Relaxed structures: In4AlP3As2

In In4AlP3As2, a fraction x of the As atoms was replaced by Sb. Every composition used one cell of 10 atoms with 2 of these sites, and the atoms and the lattice relaxed.

In4AlP3As2 (Imm2), relaxed in HSE06 (VASP):
{"group": "Imm2", "cell": {"a": 4.157, "b": 20.849, "c": 5.892}, "sites": [["Al", "2a", 0, 0, 0.9957], ["As", "4d", 0, 0.0952, 0.2403], ["In", "4d", 0, 0.2007, 0.9932], ["In", "4d", 0, 0.4035, 0.01], ["P", "2b", 0, 0.5, 0.2808], ["P", "4d", 0, 0.3003, 0.2432]]}

In4AlP3As2 (Imm2), relaxed in PBEsol (VASP):
{"group": "Imm2", "cell": {"a": 4.15, "b": 20.801, "c": 5.876}, "sites": [["Al", "2a", 0, 0, 0.0055], ["As", "4d", 0, 0.0954, 0.7597], ["In", "4d", 0, 0.2009, 0.0068], ["In", "4d", 0, 0.4035, 0.9896], ["P", "2b", 0, 0.5, 0.7194], ["P", "4d", 0, 0.3003, 0.7565]]}

In4AlP3SbAs (Cm), relaxed in PBEsol (VASP):
{"group": "Cm", "cell": {"a": 21.931, "b": 4.206, "c": 5.961, "beta": 105.55}, "sites": [["Al", "2a", 0.0067, 0, 0.0196], ["As", "2a", 0.0987, 0, 0.86], ["In", "2a", 0.0961, 0.5, 0.5935], ["In", "2a", 0.2014, 0, 0.2158], ["In", "2a", 0.2927, 0.5, 0.8046], ["In", "2a", 0.4028, 0, 0.3637], ["P", "2a", 0.0035, 0.5, 0.2234], ["P", "2a", 0.1967, 0.5, 0.4544], ["P", "2a", 0.2973, 0, 0.0517], ["Sb", "2a", 0.4042, 0.5, 0.6633]]}

In4AlP3SbAs (Cm), relaxed in r2SCAN (VASP):
{"group": "Cm", "cell": {"a": 22.017, "b": 4.218, "c": 5.988, "beta": 105.56}, "sites": [["Al", "2a", 0.0067, 0, 0.019], ["As", "2a", 0.0983, 0, 0.8602], ["In", "2a", 0.0961, 0.5, 0.594], ["In", "2a", 0.2011, 0, 0.2152], ["In", "2a", 0.2929, 0.5, 0.8047], ["In", "2a", 0.4028, 0, 0.3637], ["P", "2a", 0.0036, 0.5, 0.2228], ["P", "2a", 0.1968, 0.5, 0.455], ["P", "2a", 0.2971, 0, 0.0519], ["Sb", "2a", 0.4045, 0.5, 0.6635]]}

In4AlP3Sb2 (Imm2), relaxed in HSE06 (VASP):
{"group": "Imm2", "cell": {"a": 4.271, "b": 21.491, "c": 6.082}, "sites": [["Al", "2a", 0, 0, 0.9815], ["In", "4d", 0, 0.2073, 0.98], ["In", "4d", 0, 0.4031, 0.0306], ["P", "2b", 0, 0.5, 0.2806], ["P", "4d", 0, 0.2998, 0.2434], ["Sb", "4d", 0, 0.0988, 0.2401]]}

In4AlP3Sb2 (Imm2), relaxed in PBEsol (VASP):
{"group": "Imm2", "cell": {"a": 4.262, "b": 21.426, "c": 6.058}, "sites": [["Al", "2a", 0, 0, 0.0195], ["In", "4d", 0, 0.2077, 0.0205], ["In", "4d", 0, 0.4033, 0.969], ["P", "2b", 0, 0.5, 0.719], ["P", "4d", 0, 0.3, 0.7563], ["Sb", "4d", 0, 0.0992, 0.76]]}

In4AlP3Sb2 (Imm2), relaxed in r2SCAN (VASP):
{"group": "Imm2", "cell": {"a": 4.277, "b": 21.522, "c": 6.089}, "sites": [["Al", "2a", 0, 0, 0.9808], ["In", "4d", 0, 0.2074, 0.9799], ["In", "4d", 0, 0.4032, 0.0308], ["P", "2b", 0, 0.5, 0.2813], ["P", "4d", 0, 0.2998, 0.2433], ["Sb", "4d", 0, 0.0988, 0.2399]]}
